Computed properties of In2Ga3AlAs5P (Cm)

In2Ga3AlAs5P was modelled from In2Ga3AlP6 (Cm; itself made from InP by substitution) by replacing 83.3% of the P by As in an ordered pattern.

Method
VASP relaxed the cell in PBEsol, with PBE PAW potentials (Al, P, Ga_d, As, In_d), a 450 eV cutoff, Gaussian smearing of 0.02 eV. A copy was also relaxed with the machine-learned potential MACE-MPA-0.

Computing times, on virtual CPUs of a shared server
Method | k-points | One run
PBEsol (VASP) | 7×7×3 | 3.3 min on 4 CPUs
rSCAN (VASP) | 7×7×3 | 5.1 min on 6 CPUs
MACE-MPA-0 | n/a | under 1 s on 1 CPU
One run is the wall time to compute the 12-atom cell from scratch, at fixed geometry with those k-points, plus any analysis of its bands, orbitals and charges, which differs between methods.

The formation energy's elemental references include orthorhombic P.

Structure
data_In2Ga3AlAs5P
_symmetry_space_group_name_H-M 'Cm'
_symmetry_Int_Tables_number 8
_cell_length_a 15.14
_cell_length_b 4.061
_cell_length_c 9.723
_cell_angle_alpha 90
_cell_angle_beta 105.88
_cell_angle_gamma 90
loop_
_atom_site_label
_atom_site_fract_x
_atom_site_fract_y
_atom_site_fract_z
Al1 0.7186 0 0.9444
As1 0.8367 0 0.8151
As2 0.2284 0 0.0905
As3 0.5235 0 0.161
As4 0.9022 0 0.45
P1 0.1813 0 0.4839
As5 0.5763 0 0.7512
Ga1 0.1161 0 0.2322
Ga2 0.7703 0 0.5552
Ga3 0.0614 0 0.6034
In1 0.3884 0 0.2803
In2 0.4469 0 0.8828

Properties
Property | PBEsol | MACE-MPA-0
Band gap (eV) | 0.36 | n/a
Formation energy (eV/atom) | −0.278 | −0.326
Volume per atom (Å³) | 23.96 | 25.08
Bulk modulus (GPa) | n/a | 61

In PBEsol the gap is direct; the valence edge is mainly As p; the conduction edge is mainly Ga s and As s. rSCAN in the program VASP disagrees on the band gap, giving 0.83 eV. The tight-binding model GFN1-xTB has no result, as it failed a test of convergence.

Stability
At 0 K, MACE-MPA-0 finds no imaginary vibration in a supercell of 24 atoms. Its PBEsol energy of mixing from In2Ga3AlP6 and In2Ga3AlAs6 in the Cm structure is +7 meV/atom.